Relaxed structures: CdIn4As4S

In CdIn4As4S, every S atom was replaced by O, Se or Te. Each began in the structure of CdIn4As4S, and the atoms and the lattice relaxed within its symmetry.

CdIn4As4Se (R3m), held on the lattice of CdIn4As4S, relaxed in PBE:
{"group": "R3m", "cell": {"a": 4.349, "c": 53.077}, "sites": [["As", "3a", 0, 0, 0.0504], ["As", "3a", 0, 0, 0.2501], ["As", "3a", 0, 0, 0.4503], ["As", "3a", 0, 0, 0.8501], ["Cd", "3a", 0, 0, 0.0012], ["In", "3a", 0, 0, 0.1997], ["In", "3a", 0, 0, 0.3999], ["In", "3a", 0, 0, 0.5993], ["In", "3a", 0, 0, 0.7998], ["Se", "3a", 0, 0, 0.6491]]}
